Relaxed structures: Li2CuO2

In Li2CuO2, every Cu atom was replaced by Mn, Ni or Pd. Each began in the structure of Li2CuO2, and the atoms and the lattice relaxed within its symmetry.

Li2CuO2 (Immm), spin-polarized, relaxed in r2SCAN:
{"group": "Immm", "cell": {"a": 2.859, "b": 3.661, "c": 9.256}, "sites": [["Cu", "2d", 0, 0.5, 0], ["Li", "4j", 0, 0.5, 0.289], ["O", "4i", 0, 0, 0.3565]]}

Li2CuO2 (Immm), spin-polarized, relaxed in PBEsol:
{"group": "Immm", "cell": {"a": 2.863, "b": 3.692, "c": 9.161}, "sites": [["Cu", "2d", 0, 0.5, 0], ["Li", "4j", 0, 0.5, 0.2927], ["O", "4i", 0, 0, 0.356]]}

Li2MnO2 (Immm), spin-polarized, not the ground state, relaxed in r2SCAN (doubtful: the run may have ended in a false, metastable or unconverged electronic or spin state):
{"group": "Immm", "cell": {"a": 2.809, "b": 3.893, "c": 8.942}, "sites": [["Li", "4j", 0, 0.5, 0.3061], ["Mn", "2d", 0, 0.5, 0], ["O", "4i", 0, 0, 0.3543]]}

Li2PdO2 (Immm), held on the lattice of Li2CuO2, relaxed in r2SCAN:
{"group": "Immm", "cell": {"a": 2.859, "b": 3.66, "c": 9.256}, "sites": [["Li", "4j", 0, 0.5, 0.2998], ["O", "4i", 0, 0, 0.3466], ["Pd", "2d", 0, 0.5, 0]]}

Li2PdO2 (Immm), held on the lattice of Li2CuO2, relaxed in PBEsol:
{"group": "Immm", "cell": {"a": 2.863, "b": 3.692, "c": 9.161}, "sites": [["Li", "4j", 0, 0.5, 0.304], ["O", "4i", 0, 0, 0.3467], ["Pd", "2d", 0, 0.5, 0]]}
